Relaxed structures: PbCaTi2O6

Hydrostatic pressure was applied to PbCaTi2O6. The atoms and the lattice relaxed at each pressure.

PbCaTi2O6 (P4/mmm), at 1.5 GPa, relaxed in PBEsol:
{"group": "P4/mmm", "cell": {"a": 3.868, "c": 7.747}, "sites": [["Ca", "1a", 0, 0, 0], ["O", "1c", 0.5, 0.5, 0], ["O", "1d", 0.5, 0.5, 0.5], ["O", "4i", 0, 0.5, 0.2388], ["Pb", "1b", 0, 0, 0.5], ["Ti", "2h", 0.5, 0.5, 0.2449]]}

PbCaTi2O6 (P4/mmm), at 3 GPa, relaxed in PBEsol:
{"group": "P4/mmm", "cell": {"a": 3.859, "c": 7.727}, "sites": [["Ca", "1a", 0, 0, 0], ["O", "1c", 0.5, 0.5, 0], ["O", "1d", 0.5, 0.5, 0.5], ["O", "4i", 0, 0.5, 0.2387], ["Pb", "1b", 0, 0, 0.5], ["Ti", "2h", 0.5, 0.5, 0.245]]}

PbCaTi2O6 (P4/mmm), at 4.5 GPa, relaxed in PBEsol:
{"group": "P4/mmm", "cell": {"a": 3.849, "c": 7.708}, "sites": [["Ca", "1a", 0, 0, 0], ["O", "1c", 0.5, 0.5, 0], ["O", "1d", 0.5, 0.5, 0.5], ["O", "4i", 0, 0.5, 0.2387], ["Pb", "1b", 0, 0, 0.5], ["Ti", "2h", 0.5, 0.5, 0.2451]]}
